Relaxed structures: Sn2Ge5Si

Shear strain was applied to Sn2Ge5Si between [11-20] and [1-100]. The strain is the decrease of the right angle between them, in hundredths of a radian. Indices refer to the conventional cell of the ordered crystal (P3m1). Only the atoms relaxed in the strained cells.

Sn2Ge5Si (P3m1), relaxed in PBEsol (GPAW):
{"group": "P3m1", "cell": {"a": 4.142, "c": 13.61}, "sites": [["Ge", "1a", 0, 0, 0.4206], ["Ge", "1a", 0, 0, 0.6008], ["Ge", "1b", "1/3", "2/3", 0.1555], ["Ge", "1c", "2/3", "1/3", 0.6571], ["Ge", "1c", "2/3", "1/3", 0.8404], ["Si", "1a", 0, 0, 0.8932], ["Sn", "1a", 0, 0, 0.0835], ["Sn", "1b", "1/3", "2/3", 0.3489]]}

Sn2Ge5Si (P3m1), +1.12% shear strain between [11-20] and [1-100], relaxed in PBEsol (GPAW):
8
Lattice="2.0911 3.5987 0 2.0509 -3.5755 0 0 0 -13.6097" pbc="T T T"
Si 4.139 0.023 -12.156
Ge 2.069 1.207 -11.438
Ge 2.07 1.207 -8.943
Ge 0 0 -8.176
Ge 4.138 0.023 -5.725
Sn 2.073 -1.184 -4.749
Ge 2.078 -1.184 -2.116
Sn 0.001 0 -1.136

Sn2Ge5Si (P3m1), +2.25% shear strain between [11-20] and [1-100], relaxed in PBEsol (GPAW):
8
Lattice="2.1114 3.6104 0 2.0307 -3.5638 0 0 0 -13.6097" pbc="T T T"
Si 4.137 0.047 -12.156
Ge 2.067 1.22 -11.438
Ge 2.069 1.219 -8.943
Ge 4.14 0.047 -8.176
Ge 4.136 0.047 -5.725
Sn 2.074 -1.173 -4.749
Ge 2.084 -1.173 -2.116
Sn 0.004 0 -1.136

Sn2Ge5Si (P3m1), +3.38% shear strain between [11-20] and [1-100], relaxed in PBEsol (GPAW):
8
Lattice="2.1316 3.6221 0 2.0104 -3.5521 0 0 0 -13.6097" pbc="T T T"
Si 4.136 0.069 -12.155
Ge 2.066 1.231 -11.438
Ge 2.067 1.231 -8.944
Ge 4.141 0.07 -8.178
Ge 4.132 0.07 -5.727
Sn 2.076 -1.161 -4.748
Ge 2.088 -1.161 -2.116
Sn 0.004 0 -1.134
